Relaxed structures: AlIn3N4

One point defect at a time was put into AlIn3N4: N vacancy; Al-on-In antisite; O interstitial. The perfect cell has 32 atoms. Its lattice was held, and the atoms relaxed.

A neutral N vacancy in AlIn3N4 (P-43m), 32-atom cell, relaxed in PBEsol:
{"group": "R3m", "cell": {"a": 13.652, "c": 8.36}, "sites": [["Al", "3a", 0, 0, 0.0382], ["Al", "9b", 0.1672, 0.3344, 0.3326], ["In", "9b", 0.078, 0.156, 0.6638], ["In", "9b", 0.1683, 0.0842, 0.3357], ["In", "18c", 0.0825, 0.4151, 0.6648], ["N", "9b", 0.0014, 0.5007, 0.7699], ["N", "9b", 0.0907, 0.1815, 0.4072], ["N", "9b", 0.1543, 0.0771, 0.0756], ["N", "18c", 0.0932, 0.4138, 0.408]]}

A neutral Al-on-In antisite in AlIn3N4 (P-43m), 32-atom cell, relaxed in PBEsol:
{"group": "I-42m", "cell": {"a": 9.654, "c": 9.654}, "sites": [["Al", "2b", 0, 0, 0.5], ["Al", "8i", 0.2466, 0.2466, 0.5012], ["In", "2a", 0, 0, 0], ["In", "4c", 0, 0.5, 0], ["In", "16j", 0.0004, 0.2468, 0.2528], ["N", "8i", 0.1226, 0.1226, 0.3971], ["N", "8i", 0.1374, 0.1374, 0.8859], ["N", "16j", 0.1346, 0.3638, 0.1165]]}

A neutral O interstitial in AlIn3N4 (P-43m), 32-atom cell, relaxed in PBEsol:
33
Lattice="4.8268 4.8268 4.8268 -4.8268 -4.8268 4.8268 4.8268 -4.8268 -4.8268" pbc="T T T"
N 3.741 -3.679 -3.658
In 2.44 -4.818 -2.379
In 4.857 -2.377 -2.373
N 8.105 -1.546 -1.534
N 3.756 -5.895 -1.083
N 1.123 -3.693 -1.083
N 5.91 -3.74 -1.093
N 3.733 -1.105 -1.101
N 1.247 -8.404 -1.048
Al 4.837 -4.813 0.034
In 2.422 -2.372 0.014
Al 4.852 -0.024 -0.008
In 2.499 -7.151 0.073
In 7.162 -2.488 0.09
Al 0.205 -9.446 0.163
N 1.034 -5.928 1.051
N 3.724 -3.687 1.125
N 3.722 1.037 1.051
N -1.095 -3.704 1.154
N 1.145 -1.083 1.169
N 5.946 -1.092 1.154
In 2.291 -4.759 2.303
In 4.892 2.294 2.303
In 0.006 -2.383 2.448
In -2.422 -4.811 2.469
In 4.839 -2.419 2.469
In 2.447 0.034 2.454
O 4.305 -5.346 3.584
N 1.13 -3.701 3.744
N 3.719 -1.091 3.726
In 2.452 -2.402 4.841
Al 4.8 0.028 4.818
N 1.137 -1.099 5.951
